Relaxed structures: Fe4Co2PtNi

In Fe4Co2PtNi, every Co atom was replaced by Mn, Pd or Ir. Each began in the structure of Fe4Co2PtNi, and the atoms and the lattice relaxed within its symmetry.

Fe4Pd2PtNi (C2/m), held on the lattice of Fe4Co2PtNi, spin-polarized, relaxed in PBE (VASP):
{"group": "C2/m", "cell": {"a": 8.926, "b": 5.136, "c": 4.449, "beta": 108.89}, "sites": [["Fe", "4e", 0.25, 0.25, 0], ["Fe", "4h", 0, 0.2565, 0.5], ["Ni", "2b", 0, 0.5, 0], ["Pd", "4i", 0.2459, 0.5, 0.4897], ["Pt", "2a", 0, 0, 0]]}
